Computed properties of BeMg7S6Se2 (P3m1)

BeMg7S6Se2 was modelled from CdZn7S6Se2 (P3m1; itself made from ZnS by substitution) by replacing Zn by Mg, then replacing Cd by Be.

How was it computed?
We optimised the atoms and lattice with plane-wave HSE06 in VASP, keeping the symmetry. For comparison we relaxed it with r2SCAN (VASP).

Computing times, on virtual CPUs of a shared Intel Xeon server
Method | k-points | One run
HSE06 (VASP) | 4×4×1 | 6.7 min on 2 CPUs
r2SCAN (VASP) | 7×7×1 | 4.3 min on 1 CPU
r2SCAN+rVV10 (VASP) | 7×7×1 | 27 min on 1 CPU
r2SCANh (VASP) | 4×4×1 | 4.1 min on 4 CPUs
One run is the wall time to compute the 16-atom cell from scratch, at fixed geometry with those k-points, plus any analysis of its bands, orbitals and charges, which differs between methods. Semilocal runs correct the energies, forces and stresses of HSE06 (VASP) for a coarse k-mesh, and a single run's time leaves them out.

A machine-learned potential finds that this structure, once disturbed, distorts and gains at least 12 meV per atom. The formation energy's elemental references include the S8 molecule. The HSE06 k-mesh is coarse, which can put its gap about 0.05 eV off.

Where are the atoms?
data_BeMg7S6Se2
_symmetry_space_group_name_H-M 'P3m1'
_symmetry_Int_Tables_number 156
_cell_length_a 3.981
_cell_length_b 3.981
_cell_length_c 26.163
_cell_angle_alpha 90
_cell_angle_beta 90
_cell_angle_gamma 120
loop_
_atom_site_label
_atom_site_fract_x
_atom_site_fract_y
_atom_site_fract_z
S1 0.6667 0.3333 0.458
S2 0.3333 0.6667 0.2322
S3 0 0 0.3339
S4 0 0 0.1065
S5 0 0 0.8448
S6 0 0 0.5831
Mg1 0.6667 0.3333 0.3647
Mg2 0.3333 0.6667 0.1386
Mg3 0 0 0.0131
Mg4 0.6667 0.3333 0.8768
Mg5 0.3333 0.6667 0.6151
Mg6 0 0 0.7514
Mg7 0 0 0.4897
Se1 0.6667 0.3333 0.9746
Se2 0.3333 0.6667 0.7129
Be1 0 0 0.2547

What is known of its stability?
At 0 K, the machine-learned potential PET-MAD-S 1.6 finds it unstable, with imaginary vibration in a supercell of 64 atoms (down to 33i cm⁻¹).

What does the calculation predict?
Property | HSE06 | r2SCAN
Band gap (eV) | 3.72 | 3.36
Formation energy (eV/atom) | −1.406 | −1.496
Volume per atom (Å³) | 22.44 | 22.42

In HSE06 the gap is direct; the valence edge is mainly Se p; the conduction edge is mainly S s and Mg s.